Relaxed structures: Ca3LaSe4

A uniaxial stress strained Ca3LaSe4 along [010]. Positive strain is tensile. The atoms and the rest of the lattice relaxed, so that the only stress is the imposed one.

Ca3LaSe4 (Cmmm), -0.75% uniaxial strain along [010], relaxed in r2SCAN (VASP):
{"group": "Cmmm", "cell": {"a": 8.491, "b": 11.885, "c": 4.219}, "sites": [["Ca", "2a", 0, 0, 0], ["Ca", "4f", 0.25, 0.25, 0.5], ["La", "2b", 0, 0.5, 0], ["Se", "4h", 0.2431, 0, 0.5], ["Se", "4i", 0, 0.2471, 0]]}

Ca3LaSe4 (Cmmm), -0.75% uniaxial strain along [010], relaxed in PBEsol (GPAW):
{"group": "Cmmm", "cell": {"a": 8.382, "b": 11.738, "c": 4.17}, "sites": [["Ca", "2a", 0, 0, 0], ["Ca", "4f", 0.25, 0.25, 0.5], ["La", "2b", 0, 0.5, 0], ["Se", "4h", 0.2432, 0, 0.5], ["Se", "4i", 0, 0.247, 0]]}

Ca3LaSe4 (Cmmm), -1.5% uniaxial strain along [010], relaxed in r2SCAN (VASP):
{"group": "Cmmm", "cell": {"a": 8.5, "b": 11.795, "c": 4.223}, "sites": [["Ca", "2a", 0, 0, 0], ["Ca", "4f", 0.25, 0.25, 0.5], ["La", "2b", 0, 0.5, 0], ["Se", "4h", 0.2433, 0, 0.5], ["Se", "4i", 0, 0.2468, 0]]}

Ca3LaSe4 (Cmmm), -1.5% uniaxial strain along [010], relaxed in PBEsol (GPAW):
{"group": "Cmmm", "cell": {"a": 8.39, "b": 11.649, "c": 4.174}, "sites": [["Ca", "2a", 0, 0, 0], ["Ca", "4f", 0.25, 0.25, 0.5], ["La", "2b", 0, 0.5, 0], ["Se", "4h", 0.2434, 0, 0.5], ["Se", "4i", 0, 0.2466, 0]]}

Ca3LaSe4 (Cmmm), -2.25% uniaxial strain along [010], relaxed in r2SCAN (VASP):
{"group": "Cmmm", "cell": {"a": 8.506, "b": 11.705, "c": 4.226}, "sites": [["Ca", "2a", 0, 0, 0], ["Ca", "4f", 0.25, 0.25, 0.5], ["La", "2b", 0, 0.5, 0], ["Se", "4h", 0.2434, 0, 0.5], ["Se", "4i", 0, 0.2464, 0]]}

Ca3LaSe4 (Cmmm), -2.25% uniaxial strain along [010], relaxed in PBEsol (GPAW):
{"group": "Cmmm", "cell": {"a": 8.397, "b": 11.56, "c": 4.178}, "sites": [["Ca", "2a", 0, 0, 0], ["Ca", "4f", 0.25, 0.25, 0.5], ["La", "2b", 0, 0.5, 0], ["Se", "4h", 0.2435, 0, 0.5], ["Se", "4i", 0, 0.2463, 0]]}

Ca3LaSe4 (Cmmm), -2.25% uniaxial strain along [010], other dimensions held, relaxed in r2SCAN (VASP):
{"group": "Cmmm", "cell": {"a": 8.483, "b": 11.705, "c": 4.215}, "sites": [["Ca", "2a", 0, 0, 0], ["Ca", "4f", 0.25, 0.25, 0.5], ["La", "2b", 0, 0.5, 0], ["Se", "4h", 0.2431, 0, 0.5], ["Se", "4i", 0, 0.2464, 0]]}

Ca3LaSe4 (Cmmm), -2.25% uniaxial strain along [010], other dimensions held, relaxed in PBEsol (GPAW):
{"group": "Cmmm", "cell": {"a": 8.374, "b": 11.56, "c": 4.167}, "sites": [["Ca", "2a", 0, 0, 0], ["Ca", "4f", 0.25, 0.25, 0.5], ["La", "2b", 0, 0.5, 0], ["Se", "4h", 0.2432, 0, 0.5], ["Se", "4i", 0, 0.2463, 0]]}
